Relaxed structures: SiC

In SiC, one Si atom in 16 (site 1 of 2) was replaced by Nb, W or Re. All runs used one cell of 32 atoms, in which the atoms and the lattice relaxed.

Nb substituting for Si (site 1 of 2) in SiC (P63mc), 1 in 16, spin-polarized, relaxed in r2SCAN (our DFT code):
{"group": "P3m1", "cell": {"a": 6.214, "c": 10.158}, "sites": [["C", "1a", 0, 0, 0.2028], ["C", "1a", 0, 0, 0.6899], ["C", "1b", "1/3", "2/3", 0.9376], ["C", "1c", "2/3", "1/3", 0.4382], ["C", "3d", 0.0002, 0.5001, 0.1881], ["C", "3d", 0.0011, 0.5005, 0.6857], ["C", "3d", 0.1675, 0.335, 0.4403], ["C", "3d", 0.3577, 0.1788, 0.9313], ["Nb", "1a", 0, 0, 0.9959], ["Si", "1a", 0, 0, 0.5004], ["Si", "1b", "1/3", "2/3", 0.7489], ["Si", "1c", "2/3", "1/3", 0.2503], ["Si", "3d", 0.0003, 0.5001, 0.0004], ["Si", "3d", 0.0007, 0.5004, 0.5002], ["Si", "3d", 0.1672, 0.3343, 0.2533], ["Si", "3d", 0.3385, 0.1693, 0.7475]]}

Nb substituting for Si (site 1 of 2) in SiC (P63mc), 1 in 16, spin-polarized, relaxed in PBEsol (VASP):
{"group": "P3m1", "cell": {"a": 6.213, "c": 10.151}, "sites": [["C", "1a", 0, 0, 0.2013], ["C", "1a", 0, 0, 0.6897], ["C", "1b", "1/3", "2/3", 0.9375], ["C", "1c", "2/3", "1/3", 0.4383], ["C", "3d", 0.0001, 0.5001, 0.1883], ["C", "3d", 0.0012, 0.5006, 0.6859], ["C", "3d", 0.1674, 0.3348, 0.4401], ["C", "3d", 0.3567, 0.1784, 0.9316], ["Nb", "1a", 0, 0, 0.996], ["Si", "1a", 0, 0, 0.5003], ["Si", "1b", "1/3", "2/3", 0.7491], ["Si", "1c", "2/3", "1/3", 0.2505], ["Si", "3d", 0.0005, 0.5003, 0.5001], ["Si", "3d", 0.0018, 0.5009, 0.0009], ["Si", "3d", 0.1674, 0.3347, 0.2529], ["Si", "3d", 0.338, 0.169, 0.7474]]}

Nb substituting for Si (site 1 of 2) in SiC (P63mc), 1 in 16, spin-polarized, relaxed in r2SCAN+rVV10 (our DFT code):
{"group": "P3m1", "cell": {"a": 6.207, "c": 10.148}, "sites": [["C", "1a", 0, 0, 0.2026], ["C", "1a", 0, 0, 0.6899], ["C", "1b", "1/3", "2/3", 0.9376], ["C", "1c", "2/3", "1/3", 0.4382], ["C", "3d", 0.0002, 0.5001, 0.1881], ["C", "3d", 0.0011, 0.5005, 0.6857], ["C", "3d", 0.1675, 0.335, 0.4403], ["C", "3d", 0.3578, 0.1789, 0.9313], ["Nb", "1a", 0, 0, 0.9957], ["Si", "1a", 0, 0, 0.5004], ["Si", "1b", "1/3", "2/3", 0.7489], ["Si", "1c", "2/3", "1/3", 0.2503], ["Si", "3d", 0.0004, 0.5002, 0.0005], ["Si", "3d", 0.0007, 0.5004, 0.5002], ["Si", "3d", 0.1672, 0.3343, 0.2532], ["Si", "3d", 0.3385, 0.1693, 0.7475]]}

Nb substituting for Si (site 1 of 2) in SiC (P63mc), 1 in 16, spin-polarized, relaxed in HSE06 (our DFT code):
{"group": "P3m1", "cell": {"a": 6.203, "c": 10.137}, "sites": [["C", "1a", 0, 0, 0.2024], ["C", "1a", 0, 0, 0.6897], ["C", "1b", "1/3", "2/3", 0.9377], ["C", "1c", "2/3", "1/3", 0.4382], ["C", "3d", 0.0002, 0.5001, 0.1881], ["C", "3d", 0.0011, 0.5006, 0.6857], ["C", "3d", 0.1675, 0.335, 0.4403], ["C", "3d", 0.3566, 0.1783, 0.9314], ["Nb", "1a", 0, 0, 0.996], ["Si", "1a", 0, 0, 0.5002], ["Si", "1b", "1/3", "2/3", 0.749], ["Si", "1c", "2/3", "1/3", 0.2503], ["Si", "3d", 0.0005, 0.5002, 0.0004], ["Si", "3d", 0.0007, 0.5003, 0.5001], ["Si", "3d", 0.1672, 0.3345, 0.2533], ["Si", "3d", 0.3383, 0.1692, 0.7474]]}

Nb substituting for Si (site 1 of 2) in SiC (P63mc), 1 in 16, spin-polarized, relaxed in HISS (our DFT code):
{"group": "P3m1", "cell": {"a": 6.176, "c": 10.09}, "sites": [["C", "1a", 0, 0, 0.2027], ["C", "1a", 0, 0, 0.6898], ["C", "1b", "1/3", "2/3", 0.9378], ["C", "1c", "2/3", "1/3", 0.4383], ["C", "3d", 0.0002, 0.5001, 0.1882], ["C", "3d", 0.0011, 0.5005, 0.6857], ["C", "3d", 0.1675, 0.335, 0.4404], ["C", "3d", 0.357, 0.1785, 0.9314], ["Nb", "1a", 0, 0, 0.9955], ["Si", "1a", 0, 0, 0.5003], ["Si", "1b", "1/3", "2/3", 0.749], ["Si", "1c", "2/3", "1/3", 0.2503], ["Si", "3d", 0, 0.5, 0.0003], ["Si", "3d", 0.0007, 0.5003, 0.5001], ["Si", "3d", 0.1671, 0.3343, 0.2534], ["Si", "3d", 0.3386, 0.1693, 0.7473]]}

W substituting for Si (site 1 of 2) in SiC (P63mc), 1 in 16, spin-polarized, relaxed in r2SCAN (our DFT code):
{"group": "P3m1", "cell": {"a": 6.21, "c": 10.152}, "sites": [["C", "1a", 0, 0, 0.1994], ["C", "1a", 0, 0, 0.6897], ["C", "1b", "1/3", "2/3", 0.9378], ["C", "1c", "2/3", "1/3", 0.4382], ["C", "3d", 0.0002, 0.5001, 0.1882], ["C", "3d", 0.001, 0.5005, 0.6857], ["C", "3d", 0.1673, 0.3346, 0.44], ["C", "3d", 0.3545, 0.1772, 0.9327], ["Si", "1a", 0, 0, 0.5004], ["Si", "1b", "1/3", "2/3", 0.7492], ["Si", "1c", "2/3", "1/3", 0.2503], ["Si", "3d", 0, 0.5, 0.0008], ["Si", "3d", 0.0006, 0.5003, 0.5], ["Si", "3d", 0.1671, 0.3342, 0.2529], ["Si", "3d", 0.3382, 0.1691, 0.7475], ["W", "1a", 0, 0, 0.9958]]}

W substituting for Si (site 1 of 2) in SiC (P63mc), 1 in 16, spin-polarized, relaxed in PBEsol (VASP) (doubtful):
{"group": "P3m1", "cell": {"a": 6.205, "c": 10.148}, "sites": [["C", "1a", 0, 0, 0.1972], ["C", "1a", 0, 0, 0.6891], ["C", "1b", "1/3", "2/3", 0.9379], ["C", "1c", "2/3", "1/3", 0.4384], ["C", "3d", 0.0014, 0.5007, 0.6861], ["C", "3d", 0.1671, 0.3343, 0.4398], ["C", "3d", 0.3513, 0.1757, 0.9324], ["C", "3d", 0.5, 0, 0.1886], ["Si", "1a", 0, 0, 0.5002], ["Si", "1b", "1/3", "2/3", 0.7495], ["Si", "1c", "2/3", "1/3", 0.2506], ["Si", "3d", 0.0006, 0.5003, 0.5001], ["Si", "3d", 0.0029, 0.5015, 0.0018], ["Si", "3d", 0.1674, 0.3349, 0.2524], ["Si", "3d", 0.3374, 0.1687, 0.7473], ["W", "1a", 0, 0, 0.9954]]}

W substituting for Si (site 1 of 2) in SiC (P63mc), 1 in 16, spin-polarized, relaxed in r2SCAN+rVV10 (our DFT code):
{"group": "P3m1", "cell": {"a": 6.204, "c": 10.142}, "sites": [["C", "1a", 0, 0, 0.1993], ["C", "1a", 0, 0, 0.6898], ["C", "1b", "1/3", "2/3", 0.9378], ["C", "1c", "2/3", "1/3", 0.4382], ["C", "3d", 0.0002, 0.5001, 0.1882], ["C", "3d", 0.001, 0.5005, 0.6857], ["C", "3d", 0.1673, 0.3346, 0.44], ["C", "3d", 0.3546, 0.1773, 0.9327], ["Si", "1a", 0, 0, 0.5004], ["Si", "1b", "1/3", "2/3", 0.7492], ["Si", "1c", "2/3", "1/3", 0.2503], ["Si", "3d", 0.0001, 0.5, 0.0008], ["Si", "3d", 0.0006, 0.5003, 0.5], ["Si", "3d", 0.1671, 0.3342, 0.2529], ["Si", "3d", 0.3382, 0.1691, 0.7475], ["W", "1a", 0, 0, 0.9957]]}

W substituting for Si (site 1 of 2) in SiC (P63mc), 1 in 16, spin-polarized, relaxed in HSE06 (our DFT code):
{"group": "P3m1", "cell": {"a": 6.201, "c": 10.129}, "sites": [["C", "1a", 0, 0, 0.1989], ["C", "1a", 0, 0, 0.69], ["C", "1b", "1/3", "2/3", 0.938], ["C", "1c", "2/3", "1/3", 0.4383], ["C", "3d", 0.0003, 0.5001, 0.1884], ["C", "3d", 0.0011, 0.5005, 0.6857], ["C", "3d", 0.1673, 0.3345, 0.4401], ["C", "3d", 0.3548, 0.1774, 0.9327], ["Si", "1a", 0, 0, 0.5004], ["Si", "1b", "1/3", "2/3", 0.7493], ["Si", "1c", "2/3", "1/3", 0.2504], ["Si", "3d", 0.0006, 0.5003, 0.4999], ["Si", "3d", 0.167, 0.334, 0.2529], ["Si", "3d", 0.3384, 0.1692, 0.7474], ["Si", "3d", 0.5001, 0.0002, 0.0009], ["W", "1a", 0, 0, 0.9947]]}

W substituting for Si (site 1 of 2) in SiC (P63mc), 1 in 16, spin-polarized, relaxed in HISS (our DFT code):
{"group": "P3m1", "cell": {"a": 6.175, "c": 10.082}, "sites": [["C", "1a", 0, 0, 0.1997], ["C", "1a", 0, 0, 0.6901], ["C", "1b", "1/3", "2/3", 0.938], ["C", "1c", "2/3", "1/3", 0.4383], ["C", "3d", 0.0003, 0.5001, 0.1883], ["C", "3d", 0.001, 0.5005, 0.6856], ["C", "3d", 0.1673, 0.3346, 0.4402], ["C", "3d", 0.3554, 0.1777, 0.9326], ["Si", "1a", 0, 0, 0.5005], ["Si", "1b", "1/3", "2/3", 0.7492], ["Si", "1c", "2/3", "1/3", 0.2503], ["Si", "3d", 0.0006, 0.5003, 0.4999], ["Si", "3d", 0.167, 0.334, 0.2531], ["Si", "3d", 0.3386, 0.1693, 0.7474], ["Si", "3d", 0.5003, 0.0007, 0.0006], ["W", "1a", 0, 0, 0.9948]]}

Re substituting for Si (site 1 of 2) in SiC (P63mc), 1 in 16, spin-polarized, relaxed in r2SCAN (our DFT code):
{"group": "P3m1", "cell": {"a": 6.2, "c": 10.148}, "sites": [["C", "1a", 0, 0, 0.1966], ["C", "1a", 0, 0, 0.6891], ["C", "1b", "1/3", "2/3", 0.9381], ["C", "1c", "2/3", "1/3", 0.4382], ["C", "3d", 0.0002, 0.5001, 0.1884], ["C", "3d", 0.0011, 0.5006, 0.6859], ["C", "3d", 0.1671, 0.3342, 0.4397], ["C", "3d", 0.3499, 0.1749, 0.9333], ["Re", "1a", 0, 0, 0.9959], ["Si", "1a", 0, 0, 0.5003], ["Si", "1b", "1/3", "2/3", 0.7495], ["Si", "1c", "2/3", "1/3", 0.2503], ["Si", "3d", 0.0006, 0.5003, 0.4999], ["Si", "3d", 0.0015, 0.5007, 0.0015], ["Si", "3d", 0.1672, 0.3345, 0.2525], ["Si", "3d", 0.3374, 0.1687, 0.7475]]}

Re substituting for Si (site 1 of 2) in SiC (P63mc), 1 in 16, spin-polarized, relaxed in PBEsol (VASP) (doubtful):
{"group": "P3m1", "cell": {"a": 6.199, "c": 10.156}, "sites": [["C", "1a", 0, 0, 0.197], ["C", "1a", 0, 0, 0.6885], ["C", "1b", "1/3", "2/3", 0.9379], ["C", "1c", "2/3", "1/3", 0.4382], ["C", "3d", 0.0002, 0.5001, 0.1885], ["C", "3d", 0.0012, 0.5006, 0.686], ["C", "3d", 0.1672, 0.3343, 0.4397], ["C", "3d", 0.3486, 0.1743, 0.9329], ["Re", "1a", 0, 0, 0.997], ["Si", "1a", 0, 0, 0.5], ["Si", "1b", "1/3", "2/3", 0.7495], ["Si", "1c", "2/3", "1/3", 0.2503], ["Si", "3d", 0.0006, 0.5003, 0.5], ["Si", "3d", 0.0027, 0.5014, 0.0019], ["Si", "3d", 0.1674, 0.3348, 0.2525], ["Si", "3d", 0.3369, 0.1685, 0.7472]]}

Re substituting for Si (site 1 of 2) in SiC (P63mc), 1 in 16, spin-polarized, relaxed in r2SCAN+rVV10 (our DFT code):
{"group": "P3m1", "cell": {"a": 6.194, "c": 10.138}, "sites": [["C", "1a", 0, 0, 0.1964], ["C", "1a", 0, 0, 0.6892], ["C", "1b", "1/3", "2/3", 0.9381], ["C", "1c", "2/3", "1/3", 0.4382], ["C", "3d", 0.0002, 0.5001, 0.1885], ["C", "3d", 0.0011, 0.5006, 0.6859], ["C", "3d", 0.1671, 0.3342, 0.4397], ["C", "3d", 0.3501, 0.175, 0.9333], ["Re", "1a", 0, 0, 0.9956], ["Si", "1a", 0, 0, 0.5003], ["Si", "1b", "1/3", "2/3", 0.7495], ["Si", "1c", "2/3", "1/3", 0.2503], ["Si", "3d", 0.0006, 0.5003, 0.4999], ["Si", "3d", 0.0015, 0.5008, 0.0016], ["Si", "3d", 0.1672, 0.3344, 0.2524], ["Si", "3d", 0.3374, 0.1687, 0.7475]]}

Re substituting for Si (site 1 of 2) in SiC (P63mc), 1 in 16, spin-polarized, relaxed in HSE06 (our DFT code):
{"group": "P3m1", "cell": {"a": 6.19, "c": 10.126}, "sites": [["C", "1a", 0, 0, 0.1959], ["C", "1a", 0, 0, 0.6892], ["C", "1b", "1/3", "2/3", 0.9383], ["C", "1c", "2/3", "1/3", 0.4383], ["C", "3d", 0.0003, 0.5001, 0.1886], ["C", "3d", 0.0012, 0.5006, 0.6859], ["C", "3d", 0.1671, 0.3341, 0.4397], ["C", "3d", 0.3496, 0.1748, 0.9334], ["Re", "1a", 0, 0, 0.9949], ["Si", "1a", 0, 0, 0.5003], ["Si", "1b", "1/3", "2/3", 0.7496], ["Si", "1c", "2/3", "1/3", 0.2504], ["Si", "3d", 0.0006, 0.5003, 0.4999], ["Si", "3d", 0.0014, 0.5007, 0.0017], ["Si", "3d", 0.1671, 0.3342, 0.2524], ["Si", "3d", 0.3375, 0.1688, 0.7474]]}

Re substituting for Si (site 1 of 2) in SiC (P63mc), 1 in 16, spin-polarized, relaxed in HISS (our DFT code):
{"group": "P3m1", "cell": {"a": 6.164, "c": 10.078}, "sites": [["C", "1a", 0, 0, 0.1963], ["C", "1a", 0, 0, 0.6895], ["C", "1b", "1/3", "2/3", 0.9384], ["C", "1c", "2/3", "1/3", 0.4383], ["C", "3d", 0.0003, 0.5001, 0.1887], ["C", "3d", 0.0012, 0.5006, 0.6858], ["C", "3d", 0.1671, 0.3341, 0.4398], ["C", "3d", 0.3505, 0.1752, 0.9333], ["Re", "1a", 0, 0, 0.9943], ["Si", "1a", 0, 0, 0.5004], ["Si", "1b", "1/3", "2/3", 0.7496], ["Si", "1c", "2/3", "1/3", 0.2504], ["Si", "3d", 0.0006, 0.5003, 0.4998], ["Si", "3d", 0.0009, 0.5004, 0.0016], ["Si", "3d", 0.167, 0.334, 0.2525], ["Si", "3d", 0.3378, 0.1689, 0.7474]]}
